Relaxed structures: ScBiFe2O6

Biaxial strain was applied to ScBiFe2O6 in the (0001) plane. Positive strain is tensile. Indices refer to the conventional cell of the ordered crystal (R3). The atoms and the rest of the lattice relaxed, so that the only stress is the imposed one.

ScBiFe2O6 (R3), spin-polarized, relaxed in PBEsol (GPAW):
{"group": "R3", "cell": {"a": 5.282, "c": 13.648}, "sites": [["Bi", "3a", 0, 0, 0.4892], ["Fe", "3a", 0, 0, 0.2208], ["Fe", "3a", 0, 0, 0.7101], ["O", "9b", 0.0569, 0.3549, 0.291], ["O", "9b", 0.0968, 0.756, 0.7845], ["Sc", "3a", 0, 0, 0.0075]]}

ScBiFe2O6 (R3), +1.5% biaxial strain in the (0001) plane, spin-polarized, relaxed in PBEsol (GPAW):
{"group": "R3", "cell": {"a": 5.362, "c": 13.383}, "sites": [["Bi", "3a", 0, 0, 0.4874], ["Fe", "3a", 0, 0, 0.2219], ["Fe", "3a", 0, 0, 0.7108], ["O", "9b", 0.0577, 0.3556, 0.2911], ["O", "9b", 0.0945, 0.7525, 0.7847], ["Sc", "3a", 0, 0, 0.0062]]}

ScBiFe2O6 (R3), +4.5% biaxial strain in the (0001) plane, spin-polarized, relaxed in PBEsol (GPAW) (doubtful: the run may have ended in a false, metastable or unconverged electronic or spin state):
{"group": "R3", "cell": {"a": 5.52, "c": 13.515}, "sites": [["Bi", "3a", 0, 0, 0.4948], ["Fe", "3a", 0, 0, 0.2239], ["Fe", "3a", 0, 0, 0.7207], ["O", "9b", 0.0412, 0.348, 0.2859], ["O", "9b", 0.089, 0.7326, 0.7832], ["Sc", "3a", 0, 0, 0.0071]]}

ScBiFe2O6 (R3), +4.5% biaxial strain in the (0001) plane, other dimensions held, spin-polarized, relaxed in PBEsol (GPAW) (doubtful):
{"group": "R3", "cell": {"a": 5.52, "c": 13.646}, "sites": [["Bi", "3a", 0, 0, 0.5033], ["Fe", "3a", 0, 0, 0.2768], ["Fe", "3a", 0, 0, 0.7741], ["O", "9b", 0.0142, 0.3715, 0.0487], ["O", "9b", 0.0236, 0.6033, 0.5512], ["Sc", "3a", 0, 0, 0.992]]}
